Relaxed structures: Ru4CoIr7

In Ru4CoIr7, every Ru atom was replaced by Mn, Zn or Pd. Each began in the structure of Ru4CoIr7, and the atoms and the lattice relaxed within its symmetry.

Ru4CoIr7 (C2), relaxed in PBEsol:
{"group": "C2", "cell": {"a": 8.858, "b": 8.023, "c": 4.632, "beta": 99.98}, "sites": [["Co", "2b", 0, 0.916, 0.5], ["Ir", "2a", 0, 0.0828, 0], ["Ir", "2a", 0, 0.4155, 0], ["Ir", "2b", 0, 0.5893, 0.5], ["Ir", "4c", 0.2474, 0.0826, 0.7467], ["Ir", "4c", 0.2477, 0.9152, 0.2507], ["Ru", "2a", 0, 0.7512, 0], ["Ru", "2b", 0, 0.2479, 0.5], ["Ru", "4c", 0.2486, 0.7509, 0.7479]]}

Mn4CoIr7 (C2), held on the lattice of Ru4CoIr7, spin-polarized, relaxed in PBEsol (doubtful):
{"group": "C2", "cell": {"a": 8.858, "b": 8.023, "c": 4.632, "beta": 99.98}, "sites": [["Co", "2b", 0, 0.9187, 0.5], ["Ir", "2a", 0, 0.0811, 0], ["Ir", "2a", 0, 0.4151, 0], ["Ir", "2b", 0, 0.593, 0.5], ["Ir", "4c", 0.2473, 0.0826, 0.7467], ["Ir", "4c", 0.248, 0.9146, 0.2502], ["Mn", "2a", 0, 0.7502, 0], ["Mn", "2b", 0, 0.2499, 0.5], ["Mn", "4c", 0.248, 0.2488, 0.2543]]}
